Relaxed structures: Ti2V2Ir

Films of Ti2V2Ir with (110) faces were cut to different thicknesses. Each has the bulk's composition, and bare surfaces. Indices refer to the conventional cell of the ordered crystal (I4/mmm). The in-plane lattice was held at the bulk's, and all atoms relaxed.

The (110) surface of Ti2V2Ir (I4/mmm), 4.3 Å film, relaxed in r2SCAN (VASP):
10
Lattice="4.3309 0 0 -2.1655 7.7381 0 0 0 15.1434" pbc="T T F"
Ti 0 1.481 6.409
Ti 2.165 6.257 6.409
Ir 2.165 0 6.656
V 2.165 3.148 6.745
V 0 4.59 6.745
V 0 3.148 8.398
V 2.165 4.59 8.398
Ir 0 0 8.488
Ti 2.165 1.481 8.735
Ti 0 6.257 8.735

The (110) surface of Ti2V2Ir (I4/mmm), 4.3 Å film, relaxed in PBEsol (VASP):
10
Lattice="4.2869 0 0 -2.1434 7.6836 0 0 0 15.1434" pbc="T T F"
Ti 0 1.504 6.447
Ti 2.143 6.18 6.447
Ir 2.143 0 6.649
V 2.143 3.146 6.711
V 0 4.537 6.711
V 0 3.146 8.432
V 2.143 4.537 8.432
Ir 0 0 8.494
Ti 2.143 1.504 8.696
Ti 0 6.18 8.696

The (110) surface of Ti2V2Ir (I4/mmm), 6.4 Å film, relaxed in r2SCAN (VASP):
15
Lattice="4.3309 0 0 -2.1655 7.7381 0 0 0 17.2869" pbc="T T F"
Ti 0 1.49 6.444
Ti 2.165 6.248 6.444
Ir 2.165 0 6.615
V 2.165 3.237 6.585
V 0 4.501 6.585
Ir 0 0 8.643
Ti 2.165 1.591 8.643
V 0 3.184 8.643
V 2.165 4.554 8.643
Ti 0 6.147 8.643
Ir 2.165 0 10.671
V 2.165 3.237 10.702
V 0 4.501 10.702
Ti 0 1.49 10.843
Ti 2.165 6.248 10.843

The (110) surface of Ti2V2Ir (I4/mmm), 6.4 Å film, relaxed in PBEsol (VASP):
15
Lattice="4.2869 0 0 -2.1434 7.6836 0 0 0 17.2869" pbc="T T F"
Ti 0 1.488 6.462
Ti 2.143 6.196 6.462
Ir 2.143 0 6.631
V 2.143 3.21 6.605
V 0 4.474 6.605
Ir 0 0 8.643
Ti 2.143 1.588 8.643
V 0 3.153 8.643
V 2.143 4.53 8.643
Ti 0 6.095 8.643
Ir 2.143 0 10.656
V 2.143 3.21 10.681
V 0 4.474 10.681
Ti 0 1.488 10.825
Ti 2.143 6.196 10.825
